Relaxed structures: Pb2BiTaO6

Hydrostatic pressure was applied to Pb2BiTaO6. The atoms and the lattice relaxed at each pressure.

Pb2BiTaO6 (P4/mmm), at 3 GPa, relaxed in PBE (GPAW):
{"group": "P4/mmm", "cell": {"a": 4.233, "c": 8.513}, "sites": [["Bi", "1b", 0, 0, 0.5], ["O", "2e", 0, 0.5, 0.5], ["O", "2f", 0, 0.5, 0], ["O", "2g", 0, 0, 0.2276], ["Pb", "2h", 0.5, 0.5, 0.257], ["Ta", "1a", 0, 0, 0]]}

Pb2BiTaO6 (P4/mmm), at 9 GPa, relaxed in PBE (GPAW):
{"group": "P4/mmm", "cell": {"a": 4.17, "c": 8.387}, "sites": [["Bi", "1b", 0, 0, 0.5], ["O", "2e", 0, 0.5, 0.5], ["O", "2f", 0, 0.5, 0], ["O", "2g", 0, 0, 0.2303], ["Pb", "2h", 0.5, 0.5, 0.2525], ["Ta", "1a", 0, 0, 0]]}
